Zr4SnS7Se3 (P3m1)

This crystal was modelled from Hf4SnS7Se3 (P3m1; itself made from HfS2 by substitution) by replacing Hf by Zr.

Structure relaxed by r2SCAN+D3(BJ) in the program VASP. Also run on that structure: G0W0@PBEsol (VASP).

Computing times, on virtual CPUs of a shared AMD EPYC server
Method | k-points | One run
r2SCAN+D3(BJ) (VASP) | 10×10×1 | not given
r2SCAN+D3(BJ) (GPAW) | 10×10×1 | 13 min on 8 CPUs
r2SCAN+rVV10 (VASP) | 10×10×1 | not given
HSE06+D3(BJ) (VASP) | 6×6×1 | not given
G0W0@PBEsol (VASP) | 5×5×1 | not given
One run is the wall time to compute the 15-atom cell from scratch, at fixed geometry with those k-points, plus any analysis of its bands, orbitals and charges, which differs between methods.

The G0W0@PBEsol k-mesh misses a band edge, which was reached by a step of 0.11 eV along the r2SCAN+D3(BJ) bands. The formation energy's elemental references include the S8 molecule.

The crystal is trigonal (P3m1). Its primitive cell in POSCAR format:
Zr4SnS7Se3
1.0
3.7063 0 0
-1.8532 3.2098 0
0 0 29.7972
S Se Sn Zr
7 3 1 4
Direct
0.6667 0.3333 0.1551
0.6667 0.3333 0.3502
0.3333 0.6667 0.2507
0.3333 0.6667 0.4458
0.6667 0.3333 0.7476
0.3333 0.6667 0.6481
0.6667 0.3333 0.9528
0.3333 0.6667 0.0544
0.6667 0.3333 0.5466
0.3333 0.6667 0.8502
0 0 0.7963
0 0 0.9998
0 0 0.203
0 0 0.398
0 0 0.6012

At 0 K, the machine-learned potential PET-OMAD-S+D3(BJ) finds no imaginary vibration in a supercell of 60 atoms.

Property | r2SCAN+D3(BJ) | G0W0@PBEsol
Band gap (eV) | 0.77 | 1.19
Formation energy (eV/atom) | −1.534 | n/a
Volume per atom (Å³) | 23.63 | n/a
Harmonic-mean electron mass (m_e) | 0.549 | n/a

In r2SCAN+D3(BJ) the gap is indirect; the valence edge is mainly Se p and S p; the conduction edge is mainly Zr d. The machine-learned potential PET-OMAD-S+D3(BJ) disagrees on the volume per atom, giving 21.27 Å³. LDA in the program GPAW disagrees on the band gap, giving 0.35 eV. evGW0@r2SCAN in the program VASP has no result, as it failed a test of convergence.